PbSnS3 (Cmcm)

PbSnS3 was modelled from SrSnS3 (Cmcm) by replacing Sr by Pb.

Method
r2SCAN: meta-GGA DFT (our DFT code), gave the structure
HSE06: hybrid DFT (our DFT code), relaxed for itself
PBEsol: plane-wave DFT (our DFT code), relaxed for itself

Computing times, on virtual CPUs of a shared AMD EPYC server
Method | k-points | One run
r2SCAN (our DFT code) | 7×7×3 | 77 s on 1 CPU
PBEsol (our DFT code) | 7×7×3 | 38 s on 1 CPU
r2SCAN+SOC (our DFT code) | 7×7×3 | 58 s on 2 CPUs
HLE17 (VASP) | 7×7×3 | not given
HSE06 (our DFT code) | 4×4×2 | 72 s on 1 CPU
HSE12+SOC (our DFT code) | 4×4×2 | 2.7 min on 4 CPUs
One run is the wall time to compute the 10-atom cell from scratch, at fixed geometry with those k-points, plus any analysis of its bands, orbitals and charges, which differs between methods. Semilocal runs correct the energies, forces and stresses of HSE06 (our DFT code) and HSE12+SOC (our DFT code) for a coarse k-mesh, and a single run's time leaves them out.

Spin-orbit coupling is left out of the properties listed below, though the crystal holds Pb. The formation energy's elemental references include the S8 molecule. The HSE06 k-mesh is coarse, which can put its gap about 0.05 eV off.

Structure
The crystal is orthorhombic (Cmcm). Its primitive cell in extended XYZ format, in Å:
10
Lattice="1.8836 -6.3384 0 1.8836 6.3384 0 0 0 9.9242" pbc="T T T"
S 1.884 5.542 2.481
S 1.884 -5.542 7.443
S 1.884 -1.707 5.344
S 1.884 1.707 4.58
S 1.884 1.707 0.382
S 1.884 -1.707 9.542
Pb 1.884 -2.816 2.481
Pb 1.884 2.816 7.443
Sn 0 0 0
Sn 0 0 4.962

Sn has 6 S at 2.57 to 2.61 Å; Pb has 8 S at 2.76 to 3.35 Å.

Properties
Property | r2SCAN | HSE06 | PBEsol
Band gap (eV) | 1.17 | 1.63 | 0.77
Formation energy (eV/atom) | −0.568 | −0.458 | −0.475
Volume per atom (Å³) | 23.70 | 23.69 | 22.72
Bulk modulus (GPa) | 43 | n/a | 51
Harmonic-mean electron mass (m_e) | 0.642 | 0.536 | 0.793
Harmonic-mean hole mass (m_e) | 0.59 | 0.58 | 0.47

In r2SCAN the valence edge is mainly S p; the conduction edge is mainly S p and Sn s.

Experiment
A sample of this composition has been made, with a cell that fits Pnma (quoted by Paar et al., 2000).

Stability
At 0 K, PBEsol finds no imaginary vibration at the zone centre.